Trigonal Co2NiCu from first principles

The starting structure is that of Cu (Fm-3m), with 1/2 of the Cu replaced by Co and 1/4 of the Cu replaced by Ni in one ordered arrangement.

The geometry is from PBEsol (VASP, 500 eV cutoff) under symmetry constraints. Single-point runs followed with r2SCAN (VASP). Values from the machine-learned potential MACE-MPA-0 follow a separate relaxation.

Computing times, on virtual CPUs of a shared Intel Xeon server
Method | k-points | One run
PBEsol (VASP) | 16×16×16 | 2.3 min on 6 CPUs
r2SCAN (VASP) | 16×16×16 | 9.5 min on 6 CPUs
MACE-MPA-0 | n/a | under 1 s on 1 CPU
One run is the wall time to compute the 4-atom cell from scratch, at fixed geometry with those k-points, plus any analysis of its bands, orbitals and charges, which differs between methods.

The Fermi velocity is from interpolated bands, which at times puts it 10 to 20% too low. The density of states is a broadened average over interpolated bands, and can be 20% or more from the value at the Fermi level itself. Bulk Co2NiCu was computed with parallel spins. At its relaxed geometry under PBEsol, one antiparallel start ends about 135 meV per magnetic atom higher, and no other order was tried. The k-mesh alone can make changes of about 3% in the density of states, so its trend here is hardly resolved.

Property | Method and value
Formation energy (eV/atom) | PBEsol gives 0.035, MACE-MPA-0 gives 0.035
Spin moment per atom (μB) | PBEsol gives 0.90, r2SCAN gives 1.04
Volume per atom (Å³) | PBEsol gives 10.59, MACE-MPA-0 gives 11.21
Bulk modulus (GPa) | MACE-MPA-0 gives 179
Density of states at E_F (states/eV per atom) | PBEsol gives 0.87, r2SCAN gives 0.79
Mean Fermi velocity (10⁵ m/s) | PBEsol gives 3.3, r2SCAN gives 3.6

It has no band gap in PBEsol, and the states at the Fermi level are mainly Co d and Ni d.

At 0 K, MACE-MPA-0 finds no imaginary vibration in a supercell of 64 atoms. In PBEsol it is unstable against its elements.

The crystal is trigonal, R3m (No. 160, hexagonal axes), with a = 2.459 Å, c = 24.252 Å. Its sites are Co 3a (0, 0, 0.2473), 3a (0, 0, 0.5009); Ni 3a (0, 0, 0.7517); Cu 3a (0, 0, 0.0001).